Sc2Se2Te (R3m)

This crystal was built from Sb2Se2Te (R3m) by replacing Sb by Sc.

Method
rev-vdW-DF2: plane-wave DFT (VASP), gave the structure
r2SCAN+rVV10: meta-GGA DFT (VASP), at the rev-vdW-DF2 geometry

Computing times, on virtual CPUs of a shared server
Method | k-points | One run
rev-vdW-DF2 (VASP) | 11×11×11 | 4 min on 1 CPU
r2SCAN+rVV10 (VASP) | 11×11×11 | 4.9 min on 4 CPUs
One run is the wall time to compute the 5-atom cell from scratch, at fixed geometry with those k-points, plus any analysis of its bands, orbitals and charges, which differs between methods.

Spin-orbit coupling is left out of the properties listed below, though the crystal holds Te.

Structure
The crystal is trigonal, R3m (No. 160, hexagonal axes), with a = 3.911 Å, c = 28.815 Å. Its sites are Se 3a (0, 0, 0.9960), 3a (0, 0, 0.7696); Sc 3a (0, 0, 0.3901), 3a (0, 0, 0.6033); Te 3a (0, 0, 0.2118).

Properties
Property | rev-vdW-DF2 | r2SCAN+rVV10
Band gap (eV) | 0.27 | 0.54
Formation energy (eV/atom) | −1.521 | n/a
Volume per atom (Å³) | 25.44 | n/a